Crystal record: Y4Pd3Pt (P4/mmm)

This crystal was built from Y4Rh3Pt (P4/mmm) by replacing Rh by Pd.

Method
Quantum ESPRESSO relaxed the cell in PBEsol, with GBRV 1.5 ultrasoft PBEsol pseudopotentials, cutoffs of 45 Ry for the orbitals and 360 Ry for the density, and Gaussian smearing of 0.1 eV. That geometry also served for the hybrid HSE06 (VASP). A copy was also relaxed with the machine-learned potential MACE-MPA-0 and r2SCAN (VASP).

Computing times, on virtual CPUs of a shared Intel Xeon server
Method | k-points | One run
PBEsol (Quantum ESPRESSO) | 8×8×6 | 2.6 min on 8 CPUs
r2SCAN (VASP) | 8×8×6 | not given
OFR2 (VASP) | 8×8×6 | not given
HSE06 (VASP) | 6×6×6 | not given
N12-SX (VASP) | 6×6×6 | not given
MACE-MPA-0 | n/a | under 1 s on 1 CPU
One run is the wall time to compute the 8-atom cell from scratch, at fixed geometry with those k-points, plus any analysis of its bands, orbitals and charges, which differs between methods. HSE06 (VASP) takes its exact exchange from every second k-point along each axis. N12-SX (VASP) takes its exact exchange from every second k-point along each axis.

HSE06 tends to make a metal's bands too wide and its moments too large, so a GGA is often nearer to measurement. The density of states is a broadened average over interpolated bands, and can be 20% or more from the value at the Fermi level itself.

Structure
data_Y4Pd3Pt
_symmetry_space_group_name_H-M 'P4/mmm'
_symmetry_Int_Tables_number 123
_cell_length_a 4.876
_cell_length_b 4.876
_cell_length_c 6.946
_cell_angle_alpha 90
_cell_angle_beta 90
_cell_angle_gamma 90
loop_
_atom_site_label
_atom_site_fract_x
_atom_site_fract_y
_atom_site_fract_z
Y1 0 0.5 0.2517
Pd1 0 0 0
Pd2 0 0 0.5
Pd3 0.5 0.5 0
Pt1 0.5 0.5 0.5

Properties
Formation energy (eV/atom): PBEsol gives −0.950, MACE-MPA-0 gives −0.967, r2SCAN gives −1.024
Volume per atom (Å³): PBEsol gives 20.65, MACE-MPA-0 gives 21.73, r2SCAN gives 21.34
Bulk modulus (GPa): MACE-MPA-0 gives 85
Density of states at E_F (states/eV per atom): PBEsol gives 0.60, HSE06 gives 0.40, r2SCAN gives 0.55

It has no band gap in PBEsol. It has none in HSE06 or N12-SX either.

Stability
At 0 K, MACE-MPA-0 finds no imaginary vibration in a supercell of 64 atoms.